Relaxed structures: Y2Pt4Al3Sn

In Y2Pt4Al3Sn, one Pt atom in 12 (site 1 of 3) was replaced by Co, Cu or Ir. All runs used one cell of 30 atoms, in which the atoms and the lattice relaxed.

Y2Pt4Al3Sn (C222), relaxed in PBEsol (our DFT code):
{"group": "C222", "cell": {"a": 5.869, "b": 5.9, "c": 10.769}, "sites": [["Al", "2c", 0, 0.5, 0.5], ["Al", "4k", 0.25, 0.25, 0.1277], ["Pt", "2a", 0, 0, 0], ["Pt", "2b", 0, 0.5, 0], ["Pt", "4k", 0.25, 0.25, 0.3506], ["Sn", "2d", 0, 0, 0.5], ["Y", "4k", 0.25, 0.25, 0.7537]]}

Y2Pt4Al3Sn (C222), relaxed in r2SCAN (our DFT code):
{"group": "C222", "cell": {"a": 5.889, "b": 6.058, "c": 10.649}, "sites": [["Al", "2c", 0, 0.5, 0.5], ["Al", "4k", 0.25, 0.25, 0.1249], ["Pt", "2a", 0, 0, 0], ["Pt", "2b", 0, 0.5, 0], ["Pt", "4k", 0.25, 0.25, 0.3514], ["Sn", "2d", 0, 0, 0.5], ["Y", "4k", 0.25, 0.25, 0.7549]]}

Y2Pt4Al3Sn (C222), relaxed in MS1 (VASP):
{"group": "C222", "cell": {"a": 5.872, "b": 6.046, "c": 10.617}, "sites": [["Al", "2c", 0, 0.5, 0.5], ["Al", "4k", 0.25, 0.25, 0.1252], ["Pt", "2a", 0, 0, 0], ["Pt", "2b", 0, 0.5, 0], ["Pt", "4k", 0.25, 0.25, 0.3529], ["Sn", "2d", 0, 0, 0.5], ["Y", "4k", 0.25, 0.25, 0.7555]]}

Y2Pt4Al3Sn (C222), relaxed in HSE06 (our DFT code):
{"group": "C222", "cell": {"a": 5.882, "b": 5.891, "c": 10.864}, "sites": [["Al", "2c", 0, 0.5, 0.5], ["Al", "4k", 0.25, 0.25, 0.8721], ["Pt", "2a", 0, 0, 0], ["Pt", "2b", 0, 0.5, 0], ["Pt", "4k", 0.25, 0.25, 0.65], ["Sn", "2d", 0, 0, 0.5], ["Y", "4k", 0.25, 0.25, 0.2486]]}

Co substituting for Pt (site 1 of 3) in Y2Pt4Al3Sn (C222), 1 in 12, relaxed in PBEsol (our DFT code):
{"group": "C222", "cell": {"a": 5.866, "b": 17.599, "c": 10.737}, "sites": [["Al", "2c", 0, 0.5, 0.5], ["Al", "4h", 0, 0.1668, 0.5], ["Al", "4k", 0.25, 0.25, 0.1245], ["Al", "8l", 0.2399, 0.0792, 0.8749], ["Co", "2a", 0, 0, 0], ["Pt", "2b", 0, 0.5, 0], ["Pt", "4g", 0, 0.165, 0], ["Pt", "4g", 0, 0.3354, 0], ["Pt", "4k", 0.25, 0.25, 0.3479], ["Pt", "8l", 0.2497, 0.4164, 0.6504], ["Sn", "2d", 0, 0, 0.5], ["Sn", "4h", 0, 0.3327, 0.5], ["Y", "4k", 0.25, 0.25, 0.7574], ["Y", "8l", 0.2479, 0.4168, 0.2445]]}

Co substituting for Pt (site 1 of 3) in Y2Pt4Al3Sn (C222), 1 in 12, relaxed in r2SCAN (our DFT code):
{"group": "C222", "cell": {"a": 5.925, "b": 17.721, "c": 10.724}, "sites": [["Al", "2c", 0, 0.5, 0.5], ["Al", "4h", 0, 0.1669, 0.5], ["Al", "4k", 0.25, 0.25, 0.1234], ["Al", "8l", 0.241, 0.0795, 0.8759], ["Co", "2a", 0, 0, 0], ["Pt", "2b", 0, 0.5, 0], ["Pt", "4g", 0, 0.1648, 0], ["Pt", "4g", 0, 0.3352, 0], ["Pt", "4k", 0.25, 0.25, 0.3481], ["Pt", "8l", 0.2496, 0.4164, 0.6501], ["Sn", "2d", 0, 0, 0.5], ["Sn", "4h", 0, 0.3327, 0.5], ["Y", "4k", 0.25, 0.25, 0.7571], ["Y", "8l", 0.2491, 0.417, 0.2442]]}

Co substituting for Pt (site 1 of 3) in Y2Pt4Al3Sn (C222), 1 in 12, relaxed in HSE06 (our DFT code):
{"group": "C222", "cell": {"a": 5.89, "b": 17.715, "c": 10.748}, "sites": [["Al", "2c", 0, 0.5, 0.5], ["Al", "4h", 0, 0.1667, 0.5], ["Al", "4k", 0.25, 0.25, 0.1247], ["Al", "8l", 0.2407, 0.0794, 0.8768], ["Co", "2a", 0, 0, 0], ["Pt", "2b", 0, 0.5, 0], ["Pt", "4g", 0, 0.1653, 0], ["Pt", "4g", 0, 0.3347, 0], ["Pt", "4k", 0.25, 0.25, 0.3486], ["Pt", "8l", 0.25, 0.4166, 0.6512], ["Sn", "2d", 0, 0, 0.5], ["Sn", "4h", 0, 0.3332, 0.5], ["Y", "4k", 0.25, 0.25, 0.7541], ["Y", "8l", 0.2484, 0.417, 0.2458]]}

Cu substituting for Pt (site 1 of 3) in Y2Pt4Al3Sn (C222), 1 in 12, relaxed in PBEsol (our DFT code):
{"group": "C222", "cell": {"a": 5.877, "b": 17.98, "c": 10.593}, "sites": [["Al", "2c", 0, 0.5, 0.5], ["Al", "4h", 0, 0.1668, 0.5], ["Al", "4k", 0.25, 0.25, 0.1237], ["Al", "8l", 0.2455, 0.0814, 0.8753], ["Cu", "2a", 0, 0, 0], ["Pt", "2b", 0, 0.5, 0], ["Pt", "4g", 0, 0.1659, 0], ["Pt", "4g", 0, 0.3354, 0], ["Pt", "4k", 0.25, 0.25, 0.3506], ["Pt", "8l", 0.2499, 0.4165, 0.6483], ["Sn", "2d", 0, 0, 0.5], ["Sn", "4h", 0, 0.333, 0.5], ["Y", "4k", 0.25, 0.25, 0.7578], ["Y", "8l", 0.2475, 0.4159, 0.2439]]}

Cu substituting for Pt (site 1 of 3) in Y2Pt4Al3Sn (C222), 1 in 12, relaxed in r2SCAN (our DFT code):
{"group": "C222", "cell": {"a": 5.918, "b": 18.145, "c": 10.585}, "sites": [["Al", "2c", 0, 0.5, 0.5], ["Al", "4h", 0, 0.1668, 0.5], ["Al", "4k", 0.25, 0.25, 0.1226], ["Al", "8l", 0.2465, 0.0817, 0.8764], ["Cu", "2a", 0, 0, 0], ["Pt", "2b", 0, 0.5, 0], ["Pt", "4g", 0, 0.1658, 0], ["Pt", "4g", 0, 0.3352, 0], ["Pt", "4k", 0.25, 0.25, 0.3508], ["Pt", "8l", 0.2499, 0.4166, 0.6481], ["Sn", "2d", 0, 0, 0.5], ["Sn", "4h", 0, 0.333, 0.5], ["Y", "4k", 0.25, 0.25, 0.7577], ["Y", "8l", 0.2483, 0.416, 0.2435]]}

Cu substituting for Pt (site 1 of 3) in Y2Pt4Al3Sn (C222), 1 in 12, relaxed in HSE06 (our DFT code):
{"group": "C222", "cell": {"a": 5.894, "b": 18.187, "c": 10.589}, "sites": [["Al", "2c", 0, 0.5, 0.5], ["Al", "4h", 0, 0.1666, 0.5], ["Al", "4k", 0.25, 0.25, 0.1239], ["Al", "8l", 0.247, 0.0824, 0.8771], ["Cu", "2a", 0, 0, 0], ["Pt", "2b", 0, 0.5, 0], ["Pt", "4g", 0, 0.1671, 0], ["Pt", "4g", 0, 0.3349, 0], ["Pt", "4k", 0.25, 0.25, 0.352], ["Pt", "8l", 0.2497, 0.0832, 0.6489], ["Sn", "2d", 0, 0, 0.5], ["Sn", "4h", 0, 0.3336, 0.5], ["Y", "4k", 0.25, 0.25, 0.7548], ["Y", "8l", 0.2479, 0.4159, 0.2454]]}

Ir substituting for Pt (site 1 of 3) in Y2Pt4Al3Sn (C222), 1 in 12, relaxed in PBEsol (our DFT code):
{"group": "C222", "cell": {"a": 5.906, "b": 17.646, "c": 10.713}, "sites": [["Al", "2c", 0, 0.5, 0.5], ["Al", "4h", 0, 0.1666, 0.5], ["Al", "4k", 0.25, 0.25, 0.1271], ["Al", "8l", 0.2477, 0.0826, 0.8741], ["Ir", "2a", 0, 0, 0], ["Pt", "2b", 0, 0.5, 0], ["Pt", "4g", 0, 0.1668, 0], ["Pt", "4g", 0, 0.3332, 0], ["Pt", "4k", 0.25, 0.25, 0.3505], ["Pt", "8l", 0.2497, 0.4166, 0.6496], ["Sn", "2d", 0, 0, 0.5], ["Sn", "4h", 0, 0.3334, 0.5], ["Y", "4k", 0.25, 0.25, 0.7543], ["Y", "8l", 0.248, 0.0821, 0.2434]]}

Ir substituting for Pt (site 1 of 3) in Y2Pt4Al3Sn (C222), 1 in 12, relaxed in r2SCAN (our DFT code):
{"group": "C222", "cell": {"a": 5.982, "b": 17.758, "c": 10.679}, "sites": [["Al", "2c", 0, 0.5, 0.5], ["Al", "4h", 0, 0.1666, 0.5], ["Al", "4k", 0.25, 0.25, 0.1255], ["Al", "8l", 0.2475, 0.0828, 0.8756], ["Ir", "2a", 0, 0, 0], ["Pt", "2b", 0, 0.5, 0], ["Pt", "4g", 0, 0.1669, 0], ["Pt", "4g", 0, 0.3332, 0], ["Pt", "4k", 0.25, 0.25, 0.3508], ["Pt", "8l", 0.2498, 0.4166, 0.6494], ["Sn", "2d", 0, 0, 0.5], ["Sn", "4h", 0, 0.3334, 0.5], ["Y", "4k", 0.25, 0.25, 0.7546], ["Y", "8l", 0.2479, 0.0822, 0.2431]]}

Ir substituting for Pt (site 1 of 3) in Y2Pt4Al3Sn (C222), 1 in 12, relaxed in MS1 (VASP):
{"group": "C222", "cell": {"a": 5.962, "b": 17.707, "c": 10.662}, "sites": [["Al", "2c", 0, 0.5, 0.5], ["Al", "4h", 0, 0.1666, 0.5], ["Al", "4k", 0.25, 0.25, 0.1259], ["Al", "8l", 0.248, 0.0828, 0.8749], ["Ir", "2a", 0, 0, 0], ["Pt", "2b", 0, 0.5, 0], ["Pt", "4g", 0, 0.1668, 0], ["Pt", "4g", 0, 0.3332, 0], ["Pt", "4k", 0.25, 0.25, 0.3521], ["Pt", "8l", 0.2497, 0.4166, 0.6478], ["Sn", "2d", 0, 0, 0.5], ["Sn", "4h", 0, 0.3333, 0.5], ["Y", "4k", 0.25, 0.25, 0.7551], ["Y", "8l", 0.2479, 0.0823, 0.2431]]}

Ir substituting for Pt (site 1 of 3) in Y2Pt4Al3Sn (C222), 1 in 12, relaxed in HSE06 (our DFT code):
{"group": "C222", "cell": {"a": 5.912, "b": 17.726, "c": 10.765}, "sites": [["Al", "2c", 0, 0.5, 0.5], ["Al", "4h", 0, 0.1666, 0.5], ["Al", "4k", 0.25, 0.25, 0.1266], ["Al", "8l", 0.2468, 0.0821, 0.8749], ["Ir", "2a", 0, 0, 0], ["Pt", "2b", 0, 0.5, 0], ["Pt", "4g", 0, 0.1669, 0], ["Pt", "4g", 0, 0.3333, 0], ["Pt", "4k", 0.25, 0.25, 0.3498], ["Pt", "8l", 0.2496, 0.4166, 0.6501], ["Sn", "2d", 0, 0, 0.5], ["Sn", "4h", 0, 0.3334, 0.5], ["Y", "4k", 0.25, 0.25, 0.752], ["Y", "8l", 0.2482, 0.0821, 0.2454]]}
